Orthorhombic BaSrCo3O5 from first principles

This crystal was modelled from Sr2Cu3O5 (Immm) by replacing Cu by Co, then replacing 50% of the Sr by Ba in an ordered pattern.

VASP relaxed the cell in PBEsol, with PBE PAW potentials (O, Co, Sr_sv, Ba_sv_GW), a 520 eV cutoff, Gaussian smearing of 0.1 eV. That geometry also served for OFR2 (VASP). A copy was also relaxed with the machine-learned potential PET-OMat-S.

Computing times, on virtual CPUs of a shared Intel Xeon server
Method | k-points | One run
PBEsol (VASP) | 9×9×9 | 3.6 min on 16 CPUs
OFR2 (VASP) | 9×9×9 | 35 min on 16 CPUs
HSE06 (VASP) | 5×5×5 | 5.5 h on 16 CPUs
PET-OMat-S | n/a | under 1 s on 1 CPU
One run is the wall time to compute the 10-atom cell from scratch, at fixed geometry with those k-points, plus any analysis of its bands, orbitals and charges, which differs between methods.

PBEsol often misses the gap of magnetic compounds like this one. OFR2 is an orbital-free form of r2SCAN, made for metals, which takes the density's Laplacian in place of the kinetic energy density. The spins were started parallel, and another order may lie lower.

The crystal is orthorhombic (Imm2). Its primitive cell in extended XYZ format, in Å:
10
Lattice="-3.5907 0 0 0 3.9614 0 1.7953 -1.9807 -8.8336" pbc="T T T"
O -1.795 0 -8.75
O -1.795 1.981 -6.97
O 0 0 -1.843
O 0 1.981 -4.163
O -1.795 0 -4.766
Co -1.795 1.981 -8.807
Co -1.795 1.981 -5.081
Co 0 0 -3.776
Ba -1.795 1.981 -1.879
Sr 0 0 -6.966

Property | Method and value
Formation energy (eV/atom) | PBEsol gives −1.559
Spin moment per atom (μB) | PBEsol gives 0.69, OFR2 gives 0.69
Volume per atom (Å³) | PBEsol gives 12.57, PET-OMat-S gives 13.89
Bulk modulus (GPa) | PET-OMat-S gives 105

It has no band gap in PBEsol, and the states at the Fermi level are mainly Co d. PBEsol+DMFT in the program w2dynamics has no result, as its moments came out too far above those with which the cell was relaxed.

At 0 K, PET-OMat-S finds no imaginary vibration in a supercell of 40 atoms. Its PBEsol energy of mixing from Sr2Co3O5 and Ba2Co3O5 in the Immm structure is +14 meV/atom.